Relaxed structures: ZnSnAsP

One point defect at a time was put into ZnSnAsP: P vacancy; P-on-Sn antisite; O interstitial. The perfect cell has 32 atoms. Its lattice was held, and the atoms relaxed.

A neutral P vacancy in ZnSnAsP (Cc), 32-atom cell, relaxed in r2SCAN:
31
Lattice="-5.7579 -5.7579 0 -8.6354 2.8775 -5.7665 8.636 -2.8781 -5.7677" pbc="T T T"
Sn -3.158 -3.1 -11.342
As -1.342 -1.535 -10.102
Sn -3.043 -5.469 -8.821
Sn -2.862 0.045 -8.704
Zn 0.044 -2.96 -8.615
Zn -6.021 -2.691 -8.384
As 1.514 -1.531 -7.27
P -7.209 -4.261 -7.18
P -1.423 -4.21 -7.244
P 4.386 -4.222 -7.194
As -4.258 -1.563 -7.178
As -10.085 -1.556 -7.149
Sn -0.066 -5.734 -5.778
Zn -8.558 -2.893 -5.754
Zn -2.703 -2.895 -5.763
Zn 3.051 -2.831 -5.847
Sn 0.02 -0.031 -5.771
Sn -5.76 0.029 -5.709
As 1.608 -4.273 -4.388
As -4.145 -4.306 -4.329
P -7.298 -1.44 -4.336
P -1.529 -1.421 -4.321
P 4.208 -1.421 -4.33
As -9.96 -4.251 -4.239
Zn -2.838 -5.805 -2.87
Sn -5.705 -2.778 -2.897
Sn -0.012 -2.847 -2.866
Zn -2.874 -0.096 -2.88
As -7.192 -4.396 -1.474
P 1.493 -1.342 -1.459
Zn -0.194 -0.291 -0.261

A neutral P vacancy in ZnSnAsP (Cc), 32-atom cell, relaxed in PBEsol:
31
Lattice="-5.731 -5.731 0 -8.5939 2.8629 -5.7449 8.5961 -2.8651 -5.7492" pbc="T T T"
Sn -3.172 -3.1 -11.289
As -1.333 -1.546 -10.073
Sn -3.052 -5.425 -8.808
Sn -2.846 0.042 -8.676
Zn 0.044 -2.951 -8.587
Zn -5.98 -2.689 -8.373
As 1.512 -1.534 -7.259
P -7.174 -4.232 -7.157
P -1.423 -4.181 -7.232
P 4.369 -4.194 -7.163
As -4.229 -1.576 -7.152
As -10.045 -1.561 -7.106
Sn -0.071 -5.704 -5.76
Zn 3.042 -2.81 -5.83
Sn 0.021 -0.033 -5.752
Zn -8.509 -2.887 -5.734
Zn -2.679 -2.883 -5.742
Sn -5.724 0.026 -5.687
As 1.612 -4.242 -4.381
As -4.108 -4.286 -4.314
P -7.279 -1.433 -4.324
P -1.534 -1.413 -4.304
P 4.174 -1.411 -4.314
As -9.903 -4.221 -4.21
Zn -2.823 -5.78 -2.856
Sn -5.678 -2.761 -2.889
Zn -2.858 -0.101 -2.865
Sn -0.015 -2.833 -2.845
As -7.159 -4.386 -1.468
P 1.496 -1.325 -1.452
Zn -0.177 -0.284 -0.247

A neutral P-on-Sn antisite in ZnSnAsP (Cc), 32-atom cell, relaxed in r2SCAN:
32
Lattice="-5.7579 -5.7579 0 -8.6354 2.8775 -5.7665 8.636 -2.8781 -5.7677" pbc="T T T"
P -4.449 -4.31 -10.091
As -1.291 -1.428 -10.098
Sn -2.946 -5.701 -8.6
Zn -5.774 -3.043 -8.578
Zn -0.033 -2.936 -8.612
Sn -2.86 0.035 -8.614
P -1.447 -4.211 -7.206
P 4.314 -4.177 -7.244
As -10.069 -1.579 -7.248
As -4.342 -1.577 -7.204
As 1.304 -1.48 -7.055
P -7.109 -4.348 -7.041
Sn -0.04 -5.762 -5.778
Sn 5.704 -5.743 -5.779
Zn -14.3 -2.856 -5.785
Zn -2.772 -2.845 -5.802
Sn -5.829 0.032 -5.781
Zn -8.527 -2.862 -5.735
Zn 2.962 -2.872 -5.732
P -0.09 0.006 -5.728
P -1.504 -1.36 -4.468
As -4.216 -4.336 -4.448
As 1.591 -4.365 -4.289
As -9.982 -4.29 -4.309
P -7.319 -1.39 -4.301
P 4.229 -1.437 -4.309
Zn -2.916 -5.829 -2.938
Sn -5.747 -2.831 -2.929
Sn -0.015 -2.797 -2.944
Zn -2.874 -0.084 -2.946
As -7.191 -4.459 -1.479
P 1.422 -1.302 -1.478

A neutral P-on-Sn antisite in ZnSnAsP (Cc), 32-atom cell, relaxed in PBEsol:
32
Lattice="-5.731 -5.731 0 -8.5939 2.8629 -5.7449 8.5961 -2.8651 -5.7492" pbc="T T T"
P -4.44 -4.289 -10.055
As -1.265 -1.418 -10.064
Sn -2.935 -5.675 -8.565
Zn -0.032 -2.922 -8.578
Sn -2.846 0.033 -8.579
Zn -5.752 -3.045 -8.54
P -1.438 -4.179 -7.18
P 4.294 -4.146 -7.227
As -10.025 -1.588 -7.23
As -4.326 -1.588 -7.178
P -7.076 -4.321 -7.004
As 1.293 -1.487 -7.018
Sn -0.039 -5.736 -5.757
Sn 5.677 -5.714 -5.76
Zn -14.226 -2.84 -5.765
Zn -2.753 -2.829 -5.785
Sn -5.801 0.035 -5.76
Zn 2.957 -2.862 -5.712
Zn -8.484 -2.842 -5.716
P -0.087 0.008 -5.702
P -1.502 -1.346 -4.46
As -4.192 -4.323 -4.447
As 1.605 -4.35 -4.27
As -9.919 -4.265 -4.291
P -7.3 -1.377 -4.285
P 4.198 -1.432 -4.293
Zn -2.908 -5.806 -2.934
Sn -5.725 -2.818 -2.922
Sn -0.012 -2.782 -2.939
Zn -2.857 -0.089 -2.94
As -7.158 -4.456 -1.474
P 1.413 -1.281 -1.475

A neutral O interstitial in ZnSnAsP (Cc), 32-atom cell, relaxed in r2SCAN:
33
Lattice="-5.7579 -5.7579 0 -8.6354 2.8775 -5.7665 8.636 -2.8781 -5.7677" pbc="T T T"
As -1.297 -1.371 -10.192
P -4.403 -4.285 -10.147
Zn 0.319 -2.645 -8.907
Sn -2.752 -5.581 -8.734
Zn -5.771 -2.985 -8.7
Sn -2.861 -0.03 -8.607
O -0.638 -3.154 -7.32
As 1.658 -1.43 -7.257
P -7.173 -4.233 -7.242
P 4.315 -4.2 -7.248
As -10.074 -1.606 -7.241
As -4.334 -1.646 -7.195
P -1.651 -4.237 -6.877
Zn -8.511 -2.879 -5.827
Zn 2.981 -2.904 -5.784
Sn -0.047 -0.058 -5.824
Sn -5.782 0.008 -5.808
Sn -0.13 -5.883 -5.662
Zn -3.027 -2.887 -5.54
As -9.89 -4.311 -4.381
As 1.552 -4.348 -4.371
P -7.288 -1.438 -4.386
P -1.571 -1.461 -4.345
As -4.319 -4.404 -4.204
P 4.162 -1.557 -4.226
Zn -2.908 -5.904 -2.852
Sn -0.014 -2.853 -2.917
Zn -2.884 -0.097 -2.919
Sn -5.842 -2.816 -2.841
As -7.258 -4.458 -1.431
P 1.404 -1.353 -1.443
Zn -5.648 -5.691 -0.058
Sn -2.909 -2.861 -0.061

A neutral O interstitial in ZnSnAsP (Cc), 32-atom cell, relaxed in PBEsol:
33
Lattice="-5.731 -5.731 0 -8.5939 2.8629 -5.7449 8.5961 -2.8651 -5.7492" pbc="T T T"
As -1.274 -1.363 -10.164
P -4.39 -4.261 -10.112
Zn 0.322 -2.637 -8.879
Sn -2.72 -5.537 -8.709
Zn -5.746 -2.978 -8.674
Sn -2.847 -0.038 -8.575
O -0.637 -3.081 -7.269
P -7.135 -4.206 -7.222
P 4.295 -4.172 -7.231
As -4.322 -1.657 -7.168
As -10.025 -1.622 -7.217
As 1.672 -1.436 -7.241
P -1.65 -4.187 -6.842
Zn -8.459 -2.87 -5.812
Zn 2.977 -2.894 -5.767
Sn -0.047 -0.073 -5.815
Sn -5.758 0.01 -5.784
Sn -0.138 -5.852 -5.644
Zn -3.031 -2.869 -5.502
As -9.823 -4.29 -4.367
As 1.56 -4.328 -4.361
P -7.267 -1.439 -4.371
P -1.578 -1.455 -4.331
As -4.294 -4.403 -4.184
P 4.129 -1.557 -4.212
Sn -0.017 -2.842 -2.909
Zn -2.871 -0.102 -2.909
Zn -2.894 -5.891 -2.841
Sn -5.819 -2.811 -2.829
As -7.231 -4.456 -1.42
P 1.39 -1.335 -1.437
Zn -5.613 -5.656 -0.058
Sn -2.893 -2.849 -0.067
